Relaxed structures: Ru2O3

In Ru2O3, every Ru atom was replaced by Al, Ti or Ga. Each began in the structure of Ru2O3, and the atoms and the lattice relaxed within its symmetry.

Ga2O3 (C2/c), held on the lattice of Ru2O3, relaxed in PBE:
{"group": "C2/c", "cell": {"a": 8.343, "b": 5.298, "c": 5.443, "beta": 118.03}, "sites": [["Ga", "8f", 0.1012, 0.2568, 0.5618], ["O", "4e", 0, 0.0614, 0.75], ["O", "8f", 0.1532, 0.3964, 0.252]]}
